Relaxed structures: LaTaO4

In LaTaO4, one La atom in 4 was replaced by Nb, Mo or Gd. All runs used one cell of 24 atoms, in which the atoms and the lattice relaxed.

Nb substituting for La in LaTaO4 (Cmc21), 1 in 4, spin-polarized, relaxed in PBEsol:
24
Lattice="-3.8037 0.0974 5.4686 -3.8172 -0.0929 -5.4782 -1.9006 -7.4478 -0.1284" pbc="T T T"
O -5.713 -6.086 -4.879
O -5.561 -2.71 -3.92
La -5.619 -4.887 -2.709
Ta -5.699 -1.337 -2.497
O -3.815 -0.9 -2.343
O -3.377 -5.254 -1.628
O -5.467 -2.994 -1.253
O -2.191 -2.948 -1.33
O -6.023 -0.467 -0.725
O -1.626 -0.492 -0.615
O -5.708 -6.154 -0.535
La -7.629 -2.635 -0.106
Ta -7.633 -6.156 0.001
Ta -3.815 -6.094 0.093
La -3.856 -2.162 0.306
O -7.249 -4.665 1.268
O -4.166 -4.531 1.274
O -7.226 -7.244 1.62
O -5.92 -2.495 1.619
O -4.159 -7.228 1.7
Nb -5.757 -4.265 2.692
O -3.818 -1.726 2.977
Ta -5.704 -1.078 3.059
O -4.147 -4.813 3.958

Nb substituting for La in LaTaO4 (Cmc21), 1 in 4, spin-polarized, relaxed in HSE06:
24
Lattice="-3.8329 0.0837 5.5134 -3.8469 -0.0783 -5.5234 -1.9145 -7.4919 -0.1095" pbc="T T T"
O -5.758 -6.145 -4.922
O -5.618 -2.659 -3.934
La -5.671 -4.887 -2.715
Ta -5.755 -1.302 -2.527
O -3.852 -0.969 -2.309
O -3.486 -5.237 -1.553
O -7.954 -4.963 -1.452
O -5.557 -2.977 -1.296
O -2.149 -2.938 -1.335
O -1.663 -0.468 -0.669
O -6.047 -0.432 -0.742
O -5.753 -6.182 -0.451
La -7.692 -2.655 -0.102
Ta -7.69 -6.184 0.033
Ta -3.828 -6.15 0.073
La -3.869 -2.31 0.259
O -4.115 -4.573 1.24
O -7.404 -4.677 1.276
O -5.93 -2.491 1.608
O -7.328 -7.271 1.7
O -4.153 -7.259 1.75
Nb -5.786 -4.369 2.702
O -3.838 -1.677 3.043
Ta -5.762 -1.141 3.045

Mo substituting for La in LaTaO4 (Cmc21), 1 in 4, spin-polarized, relaxed in PBEsol:
24
Lattice="-3.8397 -0.0825 5.4748 -3.8373 0.0979 -5.4729 -1.9042 -7.48 0.1193" pbc="T T T"
O -5.751 -5.91 -4.663
La -5.639 -4.928 -2.474
Ta -5.724 -1.249 -2.484
O -3.833 -0.895 -2.324
O -2.102 -2.917 -1.518
O -5.591 -2.934 -1.31
O -7.934 -4.884 -1.166
O -3.541 -5.028 -1.134
O -6.089 -0.345 -0.726
O -1.615 -0.478 -0.645
O -5.749 -6.204 -0.222
La -7.701 -2.585 -0.087
Ta -7.666 -6.14 0.309
La -3.824 -2.724 0.276
Ta -3.858 -6.259 0.359
O -5.888 -2.206 1.323
O -7.316 -4.578 1.535
O -1.771 -2.658 1.533
O -4.217 -4.674 1.583
O -4.099 -7.267 2.039
O -7.359 -7.033 2.109
O -3.836 -1.727 2.94
Ta -5.737 -1.205 2.907
Mo -5.81 -4.728 2.99

Mo substituting for La in LaTaO4 (Cmc21), 1 in 4, spin-polarized, relaxed in HSE06:
24
Lattice="-3.8494 -0.0878 5.4938 -3.8516 0.0882 -5.4954 -1.9248 -7.5493 0.1148" pbc="T T T"
O -5.781 -5.973 -4.693
La -5.672 -4.983 -2.487
Ta -5.761 -1.263 -2.506
O -3.855 -0.973 -2.334
O -2.09 -2.941 -1.524
O -5.641 -2.954 -1.345
O -3.583 -5.064 -1.125
O -7.965 -4.958 -1.148
O -6.078 -0.327 -0.752
O -1.633 -0.44 -0.681
O -5.771 -6.256 -0.189
La -7.729 -2.641 -0.078
La -3.846 -2.793 0.241
Ta -7.684 -6.221 0.313
Ta -3.856 -6.326 0.356
O -5.896 -2.24 1.329
O -7.363 -4.657 1.545
O -1.799 -2.632 1.519
O -4.21 -4.729 1.586
O -4.099 -7.334 2.034
O -7.46 -7.138 2.105
Ta -5.769 -1.246 2.909
Mo -5.817 -4.785 3.005
O -3.854 -1.71 2.969

Gd substituting for La in LaTaO4 (Cmc21), 1 in 4, spin-polarized, relaxed in PBEsol:
24
Lattice="-3.8798 0.0617 5.5371 -3.8848 -0.0648 -5.5406 -1.944 -7.3727 -0.0849" pbc="T T T"
O -5.825 -6.149 -4.958
La -5.779 -4.835 -2.746
Ta -5.831 -1.276 -2.534
O -3.895 -0.931 -2.319
O -3.681 -5.212 -1.554
O -7.919 -4.9 -1.416
O -2.166 -2.924 -1.363
O -5.617 -2.946 -1.326
O -6.099 -0.476 -0.685
O -1.705 -0.522 -0.624
O -5.823 -6.131 -0.238
La -7.786 -2.573 -0.112
Ta -7.766 -6.11 0.091
Ta -3.852 -6.081 0.104
La -3.895 -2.229 0.197
O -3.978 -4.418 1.197
O -7.675 -4.526 1.276
O -1.807 -2.477 1.561
O -5.978 -2.425 1.56
O -7.388 -7.059 1.846
O -4.241 -7.005 1.917
Gd -5.829 -4.503 2.652
Ta -5.847 -1.168 3.043
O -3.888 -1.643 3.056

Gd substituting for La in LaTaO4 (Cmc21), 1 in 4, spin-polarized, relaxed in HSE06:
24
Lattice="-3.8941 0.0591 5.5663 -3.898 -0.0624 -5.5691 -1.951 -7.4541 -0.0809" pbc="T T T"
O -5.846 -6.181 -5.028
La -5.804 -4.865 -2.782
Ta -5.851 -1.284 -2.547
O -3.907 -1.031 -2.313
O -3.719 -5.238 -1.528
O -7.938 -4.991 -1.421
O -2.128 -2.938 -1.364
O -5.679 -2.969 -1.34
O -6.085 -0.459 -0.704
O -1.727 -0.494 -0.654
O -5.845 -6.204 -0.17
La -7.807 -2.596 -0.097
Ta -7.794 -6.177 0.09
Ta -3.869 -6.157 0.103
La -3.908 -2.326 0.161
O -4.003 -4.5 1.217
O -7.691 -4.584 1.272
O -1.827 -2.496 1.58
O -5.98 -2.444 1.584
O -7.512 -7.133 1.874
O -4.172 -7.109 1.919
Gd -5.857 -4.537 2.688
O -3.9 -1.606 3.084
Ta -5.861 -1.176 3.055
